Monoclinic Na7LiO8 from first principles

Na7LiO8 was modelled from LiO (P63/mmc) by replacing 87.5% of the Li by Na in an ordered pattern.

Method
VASP relaxed the cell in PBEsol, with PBE PAW potentials (Li_sv, O, Na_pv), a 520 eV cutoff, Gaussian smearing of 0.02 eV. That geometry also served for G0W0@r2SCAN (VASP) and the hybrid HSE06 (VASP). A copy was also relaxed with the machine-learned potential SevenNet-l3i5.

Computing times, on virtual CPUs of a shared Intel Xeon server
Method | k-points | One run
PBEsol (VASP) | 9×9×9 | 3.8 min on 8 CPUs
HSE06 (VASP) | 5×5×5 | 66 min on 16 CPUs
G0W0@r2SCAN (VASP) | 4×4×4 | 41 min on 16 CPUs
SevenNet-l3i5 | n/a | 1 s on 1 CPU
One run is the wall time to compute the 16-atom cell from scratch, at fixed geometry with those k-points, plus any analysis of its bands, orbitals and charges, which differs between methods.

A machine-learned potential finds that this structure, once disturbed, distorts and gains at least 6 meV per atom. The G0W0@r2SCAN gap is rough, as its basis and k-mesh aren't fully converged.

Structure
Monoclinic, C2/m (No. 12), with a = 17.434 Å, b = 3.679 Å, c = 6.373 Å, β = 111.4°
Na 4i (0.2503, 0, 0.251), 2a (0, 0, 0), 4i (0.1210, 0, 0.455), 4i (0.3805, 0, 0.048)
Li 2d (0, 1/2, 1/2)
O 4i (0.0720, 0, 0.732), 4i (0.5741, 0, 0.247), 4i (0.3305, 0, 0.664), 4i (0.8323, 0, 0.166)

Properties
Property | Method and value
Band gap (eV) | PBEsol gives 1.87, G0W0@r2SCAN gives 5.30, HSE06 gives 4.02
Formation energy (eV/atom) | PBEsol gives −1.109, SevenNet-l3i5 gives −1.056
Volume per atom (Å³) | PBEsol gives 11.89, SevenNet-l3i5 gives 12.33
Bulk modulus (GPa) | SevenNet-l3i5 gives 46
Harmonic-mean electron mass (m_e) | PBEsol gives 0.808

In PBEsol the gap is direct in this ordered cell; the valence edge is mainly O p; the conduction edge is mainly O p and O s.

Stability
At 0 K, SevenNet-l3i5 finds it unstable, with imaginary vibration at the zone centre (down to 113i cm⁻¹).